Relaxed structures: ZnGeN2

Biaxial strain was applied to ZnGeN2 in the (001) plane. Positive strain is tensile. The atoms and the rest of the lattice relaxed, so that the only stress is the imposed one.

ZnGeN2 (Pna21), -3% biaxial strain in the (001) plane, relaxed in PBEsol (GPAW):
{"group": "Pna2_1", "cell": {"a": 5.295, "b": 6.228, "c": 5.281}, "sites": [["Ge", "4a", 0.0783, 0.1242, 0.0026], ["N", "4a", 0.0696, 0.1139, 0.3562], ["N", "4a", 0.093, 0.6358, 0.386], ["Zn", "4a", 0.0843, 0.6263, 0.0062]]}

ZnGeN2 (Pna21), -1.5% biaxial strain in the (001) plane, relaxed in PBEsol (GPAW):
{"group": "Pna2_1", "cell": {"a": 5.377, "b": 6.324, "c": 5.239}, "sites": [["Ge", "4a", 0.0779, 0.1249, 0.0014], ["N", "4a", 0.0689, 0.1131, 0.3588], ["N", "4a", 0.0945, 0.6369, 0.3879], ["Zn", "4a", 0.0841, 0.6254, 0.0029]]}

ZnGeN2 (Pna21), +1.5% biaxial strain in the (001) plane, relaxed in PBEsol (GPAW):
{"group": "Pna2_1", "cell": {"a": 5.541, "b": 6.517, "c": 5.157}, "sites": [["Ge", "4a", 0.0771, 0.126, 0.9989], ["N", "4a", 0.0674, 0.1116, 0.3632], ["N", "4a", 0.0971, 0.639, 0.3915], ["Zn", "4a", 0.0844, 0.624, 0.9974]]}

ZnGeN2 (Pna21), +3% biaxial strain in the (001) plane, relaxed in PBEsol (GPAW):
{"group": "Pna2_1", "cell": {"a": 5.623, "b": 6.613, "c": 5.118}, "sites": [["Ge", "4a", 0.0765, 0.1265, 0.9976], ["N", "4a", 0.0666, 0.1108, 0.3651], ["N", "4a", 0.0984, 0.64, 0.3932], ["Zn", "4a", 0.0848, 0.6236, 0.9951]]}

ZnGeN2 (Pna21), +3% biaxial strain in the (001) plane, other dimensions held, relaxed in PBEsol (GPAW):
{"group": "Pna2_1", "cell": {"a": 5.623, "b": 6.613, "c": 5.198}, "sites": [["Ge", "4a", 0.0763, 0.1262, 0.9986], ["N", "4a", 0.0664, 0.1107, 0.3628], ["N", "4a", 0.0985, 0.64, 0.3927], ["Zn", "4a", 0.0852, 0.6242, 0.997]]}
